Relaxed structures: Li4NbCu3O8

Biaxial strain was applied to Li4NbCu3O8 in the (001) plane. Positive strain is tensile. Indices refer to the conventional cell of the ordered crystal (C2/m). The atoms and the rest of the lattice relaxed, so that the only stress is the imposed one.

Li4NbCu3O8 (C2/m), spin-polarized, unstable to distortion according to a learned potential, relaxed in PBEsol:
{"group": "C2/m", "cell": {"a": 10.745, "b": 5.688, "c": 5.709, "beta": 120.2}, "sites": [["Cu", "2b", 0, 0.5, 0], ["Cu", "4f", 0.25, 0.25, 0.5], ["Li", "2c", 0, 0, 0.5], ["Li", "2d", 0, 0.5, 0.5], ["Li", "4e", 0.25, 0.25, 0], ["Nb", "2a", 0, 0, 0], ["O", "4i", 0.2218, 0, 0.2466], ["O", "4i", 0.2224, 0.5, 0.2559], ["O", "8j", 0.0249, 0.2409, 0.7797]]}

Li4NbCu3O8 (C2/m), +1.5% biaxial strain in the (001) plane, spin-polarized, relaxed in PBEsol:
{"group": "C2/m", "cell": {"a": 10.904, "b": 5.773, "c": 5.697, "beta": 120.84}, "sites": [["Cu", "2b", 0, 0.5, 0], ["Cu", "4f", 0.25, 0.25, 0.5], ["Li", "2c", 0, 0, 0.5], ["Li", "2d", 0, 0.5, 0.5], ["Li", "4e", 0.25, 0.25, 0], ["Nb", "2a", 0, 0, 0], ["O", "4i", 0.2188, 0.5, 0.2533], ["O", "4i", 0.221, 0, 0.2476], ["O", "8j", 0.0238, 0.2387, 0.7795]]}

Li4NbCu3O8 (C2/m), +3% biaxial strain in the (001) plane, spin-polarized, relaxed in PBEsol:
{"group": "C2/m", "cell": {"a": 10.974, "b": 5.859, "c": 5.687, "beta": 120.67}, "sites": [["Cu", "2b", 0, 0.5, 0], ["Cu", "4e", 0.25, 0.25, 0], ["Li", "2c", 0, 0, 0.5], ["Li", "2d", 0, 0.5, 0.5], ["Li", "4f", 0.25, 0.25, 0.5], ["Nb", "2a", 0, 0, 0], ["O", "4i", 0.2155, 0.5, 0.1802], ["O", "4i", 0.22, 0, 0.1916], ["O", "8j", 0.0225, 0.2367, 0.266]]}

Li4NbCu3O8 (C2/m), +4.5% biaxial strain in the (001) plane, spin-polarized, relaxed in PBEsol:
{"group": "C2/m", "cell": {"a": 10.923, "b": 5.944, "c": 5.68, "beta": 119.53}, "sites": [["Cu", "2b", 0, 0.5, 0], ["Cu", "4e", 0.25, 0.25, 0], ["Li", "2c", 0, 0, 0.5], ["Li", "2d", 0, 0.5, 0.5], ["Li", "4f", 0.25, 0.25, 0.5], ["Nb", "2a", 0, 0, 0], ["O", "4i", 0.2127, 0.5, 0.1768], ["O", "4i", 0.2192, 0, 0.1893], ["O", "8j", 0.021, 0.2346, 0.2636]]}

Li4NbCu3O8 (C2/m), +4.5% biaxial strain in the (001) plane, other dimensions held, spin-polarized, relaxed in PBEsol:
{"group": "C2/m", "cell": {"a": 11.166, "b": 5.944, "c": 5.775, "beta": 120.78}, "sites": [["Cu", "2b", 0, 0.5, 0], ["Cu", "4e", 0.25, 0.25, 0], ["Li", "2c", 0, 0, 0.5], ["Li", "2d", 0, 0.5, 0.5], ["Li", "4f", 0.25, 0.25, 0.5], ["Nb", "2a", 0, 0, 0], ["O", "4i", 0.2112, 0.5, 0.1696], ["O", "4i", 0.2168, 0, 0.1821], ["O", "8j", 0.0244, 0.234, 0.2645]]}
